Monoclinic SnCSi8 from first principles

This crystal was modelled from GeSi4 (Imm2; itself made from Si by substitution) by replacing Ge by Sn, then replacing 50% of the Sn by C in an ordered pattern.

The geometry is from r2SCAN (VASP, 520 eV cutoff) under symmetry constraints. Values from the machine-learned potential PET-MAD-S 1.6 follow a separate relaxation.

Computing times, on virtual CPUs of a shared AMD EPYC server
Method | k-points | One run
r2SCAN (VASP) | 8×8×8 | not given
r2SCAN (GPAW) | 8×8×8 | 22 min on 8 CPUs
r2SCAN+rVV10 (VASP) | 8×8×8 | not given
TASK (GPAW) | 8×8×8 | 8.9 min on 8 CPUs
HSE06 (VASP) | 4×4×4 | not given
sX-LDA (VASP) | 4×4×4 | not given
PET-MAD-S 1.6 | n/a | under 1 s on 1 CPU
One run is the wall time to compute the 10-atom cell from scratch, at fixed geometry with those k-points, plus any analysis of its bands, orbitals and charges, which differs between methods.

The formation energy's elemental references include diamond-cubic C.

data_SnCSi8
_symmetry_space_group_name_H-M 'Cm'
_symmetry_Int_Tables_number 8
_cell_length_a 19.769
_cell_length_b 3.741
_cell_length_c 5.296
_cell_angle_alpha 90
_cell_angle_beta 105.39
_cell_angle_gamma 90
loop_
_atom_site_label
_atom_site_fract_x
_atom_site_fract_y
_atom_site_fract_z
Si1 0.3123 0 0.0597
Si2 0.2095 0 0.7214
Si3 0.4881 0 0.2313
Si4 0.3999 0 0.8277
Si5 0.7106 0 0.4644
Si6 0.6002 0 0.1628
Si7 0.8162 0 0.3301
Si8 0.9746 0 0.4823
C1 0.8963 0 0.6317
Sn1 0.0923 0 0.8385

Property | r2SCAN | PET-MAD-S 1.6
Formation energy (eV/atom) | 0.187 | 0.199
Volume per atom (Å³) | 18.88 | 18.87
Bulk modulus (GPa) | n/a | 89

It has no band gap in r2SCAN.

At 0 K, PBEsol in the program VASP finds no imaginary vibration at the zone centre. In r2SCAN it is unstable against its elements.